AgRhPt2Al4 (P4mm)

AgRhPt2Al4 was modelled from RuRhPt2Al4 (P4mm; itself made from RuAl by substitution) by replacing Ru by Ag.

r2SCAN: meta-GGA DFT (our DFT code), gave the structure
HSE06: hybrid DFT (our DFT code), relaxed for itself
PBEsol: plane-wave DFT (our DFT code), relaxed for itself
PET-OMat-S: machine-learned potential, relaxed for itself

Computing times, on virtual CPUs of a shared AMD EPYC server
Method | k-points | One run
r2SCAN (our DFT code) | 13×13×4 | 1.7 min on 1 CPU
r2SCAN (VASP) | 13×13×4 | not given
PBEsol (our DFT code) | 13×13×4 | 60 s on 1 CPU
r2SCAN+SOC (our DFT code) | 13×13×4 | 1.8 min on 2 CPUs
HSE06 (our DFT code) | 11×11×3 | 57 s on 6 CPUs
PET-OMat-S | n/a | under 1 s on 1 CPU
PBEsol+DMFT (w2dynamics) | 12×12×4 | not given
One run is the wall time to compute the 8-atom cell from scratch, at fixed geometry with those k-points, plus any analysis of its bands, orbitals and charges, which differs between methods. DMFT's k-points and times are for primitive cells, which can have fewer atoms, and one run covers its bands and all the iterations of its loop.

HSE06 tends to make a metal's bands too wide and its moments too large, so a GGA is often nearer to measurement. The density of states is a broadened average over interpolated bands, and can be 20% or more from the value at the Fermi level itself.

The crystal is tetragonal, P4mm (No. 99), with a = 3.100 Å, c = 12.104 Å. Its sites are Al 1a (0, 0, 0.0122), 1a (0, 0, 0.2558), 1a (0, 0, 0.5012), 1a (0, 0, 0.7314); Ag 1b (1/2, 1/2, 0.8696); Rh 1b (1/2, 1/2, 0.6192); Pt 1b (1/2, 1/2, 0.1331), 1b (1/2, 1/2, 0.3775).

Formation energy (eV/atom): r2SCAN gives −0.786, HSE06 gives −0.891, PBEsol gives −0.758, PET-OMat-S gives −0.751
Volume per atom (Å³): r2SCAN gives 14.54, HSE06 gives 14.54, PBEsol gives 14.42, PET-OMat-S gives 14.90
Bulk modulus (GPa): PET-OMat-S gives 146
Density of states at E_F (states/eV per atom): r2SCAN gives 0.33, HSE06 gives 0.27, PBEsol gives 0.35
Highest phonon at Γ (cm⁻¹): PBEsol gives 363, PET-OMat-S gives 349

It has no band gap in r2SCAN. It has none in HSE06 either. Dynamical mean-field theory (PBEsol+DMFT in w2dynamics; U = 4.5 eV and J = 0.67 eV on Rh d) describes the paramagnet at 600 K. Such results depend on U and J. The paramagnet is a Fermi liquid. It has a mass enhancement of 1.0 and no large unscreened d moment.

At 0 K, PBEsol finds an imaginary vibration in a supercell of 256 atoms, which may only come from too few k-points.